Relaxed structures: In2Al3PAs4

One point defect at a time was put into In2Al3PAs4: P-on-As antisite (site 2 of 4); P-on-In antisite (next to 4 As); As interstitial. The perfect cell has 30 atoms. Its lattice was held, and the atoms relaxed.

In2Al3PAs4 (P1), relaxed in PBEsol:
30
Lattice="-1.5811 4.0894 5.5641 1.5814 8.1785 -5.5638 -9.0688 -2.045 -5.5575" pbc="T T T"
Al -7.486 6.133 -11.114
As -5.84 6.134 -9.3
In -6.26 4.09 -7.745
In -6.26 8.179 -7.745
As -4.599 4.089 -5.708
As -4.599 8.179 -5.708
Al -9.067 2.044 -5.55
Al -9.067 6.133 -5.55
As -0.774 8.178 -4.879
Al -5.055 2.045 -4.396
Al -5.055 6.134 -4.396
Al -5.054 10.223 -4.396
As -7.421 2.045 -3.736
As -7.421 6.134 -3.736
In -1.303 6.133 -3.354
In -1.303 10.223 -3.354
P -3.697 2.044 -2.446
P -3.697 6.133 -2.446
P -3.697 10.223 -2.446
In -7.842 4.09 -2.181
As 0.341 2.044 -1.31
As 0.342 6.133 -1.31
As 0.342 10.223 -1.31
Al -3.95 0 -1.18
Al -3.95 4.089 -1.18
Al -3.95 8.178 -1.18
As -6.18 4.089 -0.144
As -2.356 4.088 0.685
As -2.356 8.178 0.685
In -2.884 6.133 2.21

A neutral P-on-As antisite (site 2 of 4) in In2Al3PAs4 (P1), 30-atom cell, relaxed in PBEsol:
30
Lattice="-1.5811 4.0894 5.5641 1.5814 8.1785 -5.5638 -9.0688 -2.045 -5.5575" pbc="T T T"
Al -7.433 6.128 -11.067
P -5.839 6.133 -9.296
In -6.252 4.13 -7.784
In -6.25 8.135 -7.781
As -4.609 4.095 -5.724
As -4.611 8.183 -5.713
Al -9.058 2.049 -5.556
Al -9.067 6.135 -5.556
As -0.749 8.179 -4.874
Al -5.059 2.048 -4.404
Al -5.055 6.135 -4.401
Al -5.121 10.219 -4.382
As -7.422 2.04 -3.732
As -7.422 6.141 -3.739
In -1.308 6.135 -3.355
In -1.309 10.226 -3.35
P -3.716 10.224 -2.451
P -3.699 2.045 -2.449
P -3.703 6.13 -2.444
In -7.841 4.094 -2.178
As 0.347 2.034 -1.294
As 0.354 6.14 -1.322
As 0.355 10.227 -1.31
Al -3.947 0.004 -1.171
Al -3.957 4.085 -1.174
Al -3.952 8.179 -1.178
As -6.191 4.079 -0.133
As -2.35 4.09 0.684
As -2.355 8.174 0.69
In -2.879 6.128 2.221

A neutral P-on-In antisite (next to 4 As) in In2Al3PAs4 (P1), 30-atom cell, relaxed in PBEsol:
30
Lattice="-1.5811 4.0894 5.5641 1.5814 8.1785 -5.5638 -9.0688 -2.045 -5.5575" pbc="T T T"
As -5.866 6.251 -9.267
P -6.263 8.174 -7.767
In -6.26 4.134 -7.733
As -8.654 8.191 -6.93
As -4.614 4.081 -5.679
As -4.609 8.199 -5.708
Al -9.035 6.157 -5.567
As -0.755 8.162 -4.885
Al -5.067 2.01 -4.384
Al -5.045 6.155 -4.396
Al -5.056 10.239 -4.387
As -7.456 1.912 -3.688
As -7.415 6.147 -3.722
In -1.323 10.203 -3.357
In -1.295 6.136 -3.337
P -3.693 2.039 -2.45
P -3.694 6.139 -2.442
P -3.717 10.227 -2.433
In -7.845 4.056 -2.19
As 0.335 2.042 -1.341
As 0.348 6.12 -1.277
Al -3.961 0.004 -1.165
Al -3.947 4.088 -1.193
Al -3.959 8.179 -1.17
As -6.178 4.083 -0.158
Al -10.635 2.052 -0.01
Al -0.016 4.053 0.013
As -2.37 4.074 0.683
As -2.331 8.203 0.671
In -2.887 6.145 2.176

A neutral As interstitial in In2Al3PAs4 (P1), 30-atom cell, spin-polarized, relaxed in PBEsol:
31
Lattice="-1.5811 4.0894 5.5641 1.5814 8.1785 -5.5638 -9.0688 -2.045 -5.5575" pbc="T T T"
As -6.125 6.203 -9.357
In -6.154 4.146 -7.785
P -3.341 6.439 -7.828
In -6.153 8.199 -7.669
As -8.63 4.087 -6.898
As -8.622 8.102 -6.948
As -8.67 -0.041 -6.798
As -4.529 4.156 -5.718
Al -9.033 2.064 -5.58
Al -9.03 6.109 -5.573
As -4.712 8.4 -5.488
As -0.888 7.846 -5.207
Al -5.078 2.136 -4.435
Al -5.018 6.2 -4.398
As -7.383 6.177 -3.777
As -7.42 2.039 -3.735
In -1.254 6.021 -3.336
P -3.702 2.133 -2.502
P -3.647 6.115 -2.458
In -7.84 4.134 -2.262
As -2.751 9.997 -1.905
Al -4.268 0.247 -1.228
Al -3.94 4.112 -1.21
Al -3.798 7.981 -0.985
As -6.188 4.229 -0.238
Al -0.1 12.162 -0.136
As -2.317 4.071 0.627
As -2.246 7.964 0.877
Al -6.967 2.328 1.055
In -2.445 1.817 1.88
In -2.848 5.951 2.359
